Relaxed structures: CuAuSn

One point defect at a time was put into CuAuSn: Au-on-Cu antisite; Sn vacancy; Sn-on-Au antisite. The perfect cell has 24 atoms. Its lattice was held, and the atoms relaxed.

CuAuSn (F-43m), relaxed in PBEsol:
{"group": "F-43m", "cell": {"a": 6.065}, "sites": [["Au", "4d", 0.25, 0.25, 0.75], ["Cu", "4a", 0, 0, 0], ["Sn", "4c", 0.25, 0.25, 0.25]]}

A neutral Au-on-Cu antisite in CuAuSn (F-43m), 24-atom cell, relaxed in r2SCAN:
{"group": "F-43m", "cell": {"a": 12.206}, "sites": [["Au", "4a", 0, 0, 0], ["Au", "16e", 0.1242, 0.1242, 0.6242], ["Au", "16e", 0.1332, 0.1332, 0.1332], ["Cu", "4b", 0, 0, 0.5], ["Cu", "24g", 0.0012, 0.25, 0.75], ["Sn", "16e", 0.1244, 0.1244, 0.3756], ["Sn", "16e", 0.1294, 0.1294, 0.8706]]}

A neutral Au-on-Cu antisite in CuAuSn (F-43m), 24-atom cell, relaxed in PBEsol:
{"group": "F-43m", "cell": {"a": 12.129}, "sites": [["Au", "4a", 0, 0, 0], ["Au", "16e", 0.1242, 0.1242, 0.6242], ["Au", "16e", 0.1326, 0.1326, 0.1326], ["Cu", "4b", 0, 0, 0.5], ["Cu", "24g", 0.001, 0.25, 0.75], ["Sn", "16e", 0.1245, 0.1245, 0.3755], ["Sn", "16e", 0.1294, 0.1294, 0.8706]]}

A neutral Sn vacancy in CuAuSn (F-43m), 24-atom cell, relaxed in r2SCAN:
{"group": "F-43m", "cell": {"a": 12.206}, "sites": [["Au", "4c", 0.25, 0.25, 0.25], ["Au", "4d", 0.25, 0.25, 0.75], ["Au", "24f", 0, 0, 0.2505], ["Cu", "16e", 0.1206, 0.1206, 0.1206], ["Cu", "16e", 0.1257, 0.1257, 0.6257], ["Sn", "4b", 0, 0, 0.5], ["Sn", "24g", 0.0017, 0.25, 0.25]]}

A neutral Sn vacancy in CuAuSn (F-43m), 24-atom cell, relaxed in PBEsol:
{"group": "F-43m", "cell": {"a": 12.129}, "sites": [["Au", "4c", 0.25, 0.25, 0.25], ["Au", "4d", 0.25, 0.25, 0.75], ["Au", "24f", 0, 0, 0.2513], ["Cu", "16e", 0.1195, 0.1195, 0.1195], ["Cu", "16e", 0.126, 0.126, 0.626], ["Sn", "4b", 0, 0, 0.5], ["Sn", "24g", 0.0025, 0.25, 0.25]]}

A neutral Sn-on-Au antisite in CuAuSn (F-43m), 24-atom cell, relaxed in r2SCAN:
{"group": "F-43m", "cell": {"a": 12.206}, "sites": [["Au", "4c", 0.25, 0.25, 0.25], ["Au", "24f", 0, 0, 0.2513], ["Cu", "16e", 0.1233, 0.1233, 0.1233], ["Cu", "16e", 0.126, 0.126, 0.626], ["Sn", "4a", 0, 0, 0], ["Sn", "4b", 0, 0, 0.5], ["Sn", "4d", 0.25, 0.25, 0.75], ["Sn", "24g", 0.0068, 0.25, 0.25]]}

A neutral Sn-on-Au antisite in CuAuSn (F-43m), 24-atom cell, relaxed in PBEsol:
{"group": "F-43m", "cell": {"a": 12.129}, "sites": [["Au", "4c", 0.25, 0.25, 0.25], ["Au", "24f", 0, 0, 0.2513], ["Cu", "16e", 0.1232, 0.1232, 0.1232], ["Cu", "16e", 0.1259, 0.1259, 0.6259], ["Sn", "4a", 0, 0, 0], ["Sn", "4b", 0, 0, 0.5], ["Sn", "4d", 0.25, 0.25, 0.75], ["Sn", "24g", 0.0072, 0.25, 0.25]]}
